Relaxed structures: RuO2

Films of RuO2 with (100) faces were cut to different thicknesses. Each has the bulk's composition, and bare surfaces. The in-plane lattice was held at the bulk's, and all atoms relaxed.

The (100) surface of RuO2 (P42/mnm), 4.5 Å film, relaxed in r2SCAN (VASP):
6
Lattice="4.4829 0 0 0 3.1129 0 0 0 16.9662" pbc="T T F"
O 1.414 0 6.51
Ru 2.058 1.556 7.37
O 3.252 0 8.019
O 1.011 1.556 8.947
Ru 4.3 0 9.596
O 3.655 1.556 10.456

The (100) surface of RuO2 (P42/mnm), 6.7 Å film, relaxed in r2SCAN (VASP):
9
Lattice="4.4829 0 0 0 3.1129 0 0 0 19.1999" pbc="T T F"
O 1.604 0 6.412
Ru 2.17 1.556 7.348
O 3.167 0 8.179
O 0.882 1.556 8.738
Ru 0 0 9.6
O 3.601 1.556 10.462
O 1.316 0 11.02
Ru 2.313 1.556 11.852
O 2.879 0 12.788

The (100) surface of RuO2 (P42/mnm), 8.9 Å film, relaxed in r2SCAN (VASP):
12
Lattice="4.4829 0 0 0 3.1129 0 0 0 21.4336" pbc="T T F"
O 1.592 0 6.39
Ru 2.132 1.556 7.342
O 3.122 0 8.182
O 0.839 1.556 8.721
Ru 4.445 0 9.584
O 3.56 1.556 10.451
O 1.319 0 10.983
Ru 2.204 1.556 11.849
O 3.08 0 12.712
O 0.88 1.556 13.252
Ru 4.373 0 14.092
O 3.834 1.556 15.044

The (100) surface of RuO2 (P42/mnm), 11.2 Å film, relaxed in r2SCAN (VASP):
15
Lattice="4.4829 0 0 0 3.1129 0 0 0 23.6673" pbc="T T F"
O 1.635 0 6.38
Ru 2.173 1.556 7.337
O 3.155 0 8.178
O 0.875 1.556 8.708
Ru 0.009 0 9.582
O 3.603 1.556 10.447
O 1.36 0 10.971
Ru 2.241 1.556 11.834
O 3.123 0 12.697
O 0.88 1.556 13.22
Ru 4.474 0 14.085
O 3.608 1.556 14.959
O 1.328 0 15.489
Ru 2.31 1.556 16.331
O 2.848 0 17.288
